Relaxed structures: MgCdSTe

In MgCdSTe, a fraction x of the Te atoms was replaced by Se. Every composition used one cell of 12 atoms with 3 of these sites, and the atoms and the lattice relaxed.

MgCdSSe (P3m1), relaxed in PBE (VASP):
{"group": "P3m1", "cell": {"a": 4.227, "c": 6.832}, "sites": [["Cd", "1c", "2/3", "1/3", 0.5089], ["Mg", "1b", "1/3", "2/3", 0.9926], ["S", "1b", "1/3", "2/3", 0.6319], ["Se", "1c", "2/3", "1/3", 0.1165]]}
